Relaxed structures: YAl2Ge2

In YAl2Ge2, one Ge atom in 12 was replaced by Si, Sb or Bi. All runs used one cell of 30 atoms, in which the atoms and the lattice relaxed.

YAl2Ge2 (P-3m1), relaxed in r2SCAN (VASP):
{"group": "P-3m1", "cell": {"a": 4.223, "c": 6.666}, "sites": [["Al", "2d", "1/3", "2/3", 0.6428], ["Ge", "2d", "1/3", "2/3", 0.2603], ["Y", "1a", 0, 0, 0]]}

Si substituting for Ge in YAl2Ge2 (P-3m1), 1 in 12, relaxed in r2SCAN (VASP):
{"group": "P31m", "cell": {"a": 7.309, "c": 13.326}, "sites": [["Al", "1a", 0, 0, 0.1811], ["Al", "1a", 0, 0, 0.6779], ["Al", "2b", "1/3", "2/3", 0.1791], ["Al", "2b", "1/3", "2/3", 0.6785], ["Al", "3c", 0, 0.6665, 0.8211], ["Al", "3c", 0, 0.6702, 0.3224], ["Ge", "1a", 0, 0, 0.8696], ["Ge", "2b", "1/3", "2/3", 0.3695], ["Ge", "2b", "1/3", "2/3", 0.8701], ["Ge", "3c", 0, 0.6659, 0.6297], ["Ge", "3c", 0, 0.6672, 0.1305], ["Si", "1a", 0, 0, 0.3695], ["Y", "3c", 0, 0.331, 0.4987], ["Y", "3c", 0, 0.3332, 0.0001]]}

Si substituting for Ge in YAl2Ge2 (P-3m1), 1 in 12, relaxed in PBE (GPAW):
{"group": "P31m", "cell": {"a": 7.415, "c": 13.242}, "sites": [["Al", "1a", 0, 0, 0.1799], ["Al", "1a", 0, 0, 0.6761], ["Al", "2b", "1/3", "2/3", 0.1773], ["Al", "2b", "1/3", "2/3", 0.6766], ["Al", "3c", 0, 0.6666, 0.8227], ["Al", "3c", 0, 0.6713, 0.3244], ["Ge", "1a", 0, 0, 0.8711], ["Ge", "2b", "1/3", "2/3", 0.3708], ["Ge", "2b", "1/3", "2/3", 0.8715], ["Ge", "3c", 0, 0.6659, 0.6281], ["Ge", "3c", 0, 0.6673, 0.1292], ["Si", "1a", 0, 0, 0.3708], ["Y", "3c", 0, 0.3306, 0.4986], ["Y", "3c", 0, 0.3331, 0.0002]]}

Sb substituting for Ge in YAl2Ge2 (P-3m1), 1 in 12, relaxed in r2SCAN (VASP):
{"group": "P31m", "cell": {"a": 7.421, "c": 13.252}, "sites": [["Al", "1a", 0, 0, 0.1617], ["Al", "1a", 0, 0, 0.6793], ["Al", "2b", "1/3", "2/3", 0.1762], ["Al", "2b", "1/3", "2/3", 0.6783], ["Al", "3c", 0, 0.6416, 0.3188], ["Al", "3c", 0, 0.6672, 0.8246], ["Ge", "1a", 0, 0, 0.8711], ["Ge", "2b", "1/3", "2/3", 0.3723], ["Ge", "2b", "1/3", "2/3", 0.8695], ["Ge", "3c", 0, 0.6634, 0.1295], ["Ge", "3c", 0, 0.6696, 0.6329], ["Sb", "1a", 0, 0, 0.3656], ["Y", "3c", 0, 0.3343, 0.9995], ["Y", "3c", 0, 0.3427, 0.5046]]}

Sb substituting for Ge in YAl2Ge2 (P-3m1), 1 in 12, relaxed in PBE (GPAW):
{"group": "P31m", "cell": {"a": 7.531, "c": 13.156}, "sites": [["Al", "1a", 0, 0, 0.1597], ["Al", "1a", 0, 0, 0.6776], ["Al", "2b", "1/3", "2/3", 0.1747], ["Al", "2b", "1/3", "2/3", 0.6764], ["Al", "3c", 0, 0.643, 0.3208], ["Al", "3c", 0, 0.6673, 0.8265], ["Ge", "1a", 0, 0, 0.8731], ["Ge", "2b", "1/3", "2/3", 0.3741], ["Ge", "2b", "1/3", "2/3", 0.871], ["Ge", "3c", 0, 0.6638, 0.1279], ["Ge", "3c", 0, 0.6695, 0.6313], ["Sb", "1a", 0, 0, 0.3661], ["Y", "3c", 0, 0.3349, 0.9996], ["Y", "3c", 0, 0.3421, 0.5044]]}

Bi substituting for Ge in YAl2Ge2 (P-3m1), 1 in 12, relaxed in r2SCAN (VASP):
{"group": "P31m", "cell": {"a": 7.442, "c": 13.277}, "sites": [["Al", "1a", 0, 0, 0.1579], ["Al", "1a", 0, 0, 0.6803], ["Al", "2b", "1/3", "2/3", 0.1757], ["Al", "2b", "1/3", "2/3", 0.6786], ["Al", "3c", 0, 0.6347, 0.3171], ["Al", "3c", 0, 0.6675, 0.8249], ["Bi", "1a", 0, 0, 0.3656], ["Ge", "1a", 0, 0, 0.8719], ["Ge", "2b", "1/3", "2/3", 0.3734], ["Ge", "2b", "1/3", "2/3", 0.8693], ["Ge", "3c", 0, 0.6624, 0.1287], ["Ge", "3c", 0, 0.6711, 0.6338], ["Y", "3c", 0, 0.3345, 0.9991], ["Y", "3c", 0, 0.3474, 0.5066]]}

Bi substituting for Ge in YAl2Ge2 (P-3m1), 1 in 12, relaxed in PBE (GPAW):
{"group": "P31m", "cell": {"a": 7.553, "c": 13.186}, "sites": [["Al", "1a", 0, 0, 0.1547], ["Al", "1a", 0, 0, 0.6785], ["Al", "2b", "1/3", "2/3", 0.1741], ["Al", "2b", "1/3", "2/3", 0.677], ["Al", "3c", 0, 0.635, 0.3189], ["Al", "3c", 0, 0.6675, 0.827], ["Bi", "1a", 0, 0, 0.3656], ["Ge", "1a", 0, 0, 0.8738], ["Ge", "2b", "1/3", "2/3", 0.3754], ["Ge", "2b", "1/3", "2/3", 0.8709], ["Ge", "3c", 0, 0.6628, 0.1268], ["Ge", "3c", 0, 0.6709, 0.6324], ["Y", "3c", 0, 0.3354, 0.999], ["Y", "3c", 0, 0.3466, 0.5066]]}
